Relaxed structures: GeSi7C8

A uniaxial stress strained GeSi7C8 along [0001]. Positive strain is tensile. The atoms and the rest of the lattice relaxed, so that the only stress is the imposed one.

GeSi7C8 (P3m1), +0.75% uniaxial strain along [0001], relaxed in PBE (VASP):
{"group": "P3m1", "cell": {"a": 3.112, "c": 20.545}, "sites": [["C", "1a", 0, 0, 0.0018], ["C", "1a", 0, 0, 0.2498], ["C", "1a", 0, 0, 0.4978], ["C", "1a", 0, 0, 0.7547], ["C", "1b", "1/3", "2/3", 0.1255], ["C", "1b", "1/3", "2/3", 0.621], ["C", "1c", "2/3", "1/3", 0.3735], ["C", "1c", "2/3", "1/3", 0.8774], ["Ge", "1b", "1/3", "2/3", 0.7194], ["Si", "1a", 0, 0, 0.0947], ["Si", "1a", 0, 0, 0.3427], ["Si", "1a", 0, 0, 0.5908], ["Si", "1a", 0, 0, 0.8468], ["Si", "1b", "1/3", "2/3", 0.2187], ["Si", "1c", "2/3", "1/3", 0.4668], ["Si", "1c", "2/3", "1/3", 0.9707]]}

GeSi7C8 (P3m1), +1.5% uniaxial strain along [0001], relaxed in PBE (VASP):
{"group": "P3m1", "cell": {"a": 3.11, "c": 20.698}, "sites": [["C", "1a", 0, 0, 0.0019], ["C", "1a", 0, 0, 0.2499], ["C", "1a", 0, 0, 0.4979], ["C", "1a", 0, 0, 0.7548], ["C", "1b", "1/3", "2/3", 0.1255], ["C", "1b", "1/3", "2/3", 0.6211], ["C", "1c", "2/3", "1/3", 0.3736], ["C", "1c", "2/3", "1/3", 0.8775], ["Ge", "1b", "1/3", "2/3", 0.7193], ["Si", "1a", 0, 0, 0.0946], ["Si", "1a", 0, 0, 0.3426], ["Si", "1a", 0, 0, 0.5907], ["Si", "1a", 0, 0, 0.8467], ["Si", "1b", "1/3", "2/3", 0.2186], ["Si", "1c", "2/3", "1/3", 0.4667], ["Si", "1c", "2/3", "1/3", 0.9706]]}

GeSi7C8 (P3m1), +1.5% uniaxial strain along [0001], other dimensions held, relaxed in PBE (VASP):
{"group": "P3m1", "cell": {"a": 3.114, "c": 20.698}, "sites": [["C", "1a", 0, 0, 0.0018], ["C", "1a", 0, 0, 0.2498], ["C", "1a", 0, 0, 0.4979], ["C", "1a", 0, 0, 0.7548], ["C", "1b", "1/3", "2/3", 0.1255], ["C", "1b", "1/3", "2/3", 0.6211], ["C", "1c", "2/3", "1/3", 0.3735], ["C", "1c", "2/3", "1/3", 0.8775], ["Ge", "1b", "1/3", "2/3", 0.7193], ["Si", "1a", 0, 0, 0.0946], ["Si", "1a", 0, 0, 0.3427], ["Si", "1a", 0, 0, 0.5907], ["Si", "1a", 0, 0, 0.8467], ["Si", "1b", "1/3", "2/3", 0.2187], ["Si", "1c", "2/3", "1/3", 0.4667], ["Si", "1c", "2/3", "1/3", 0.9706]]}
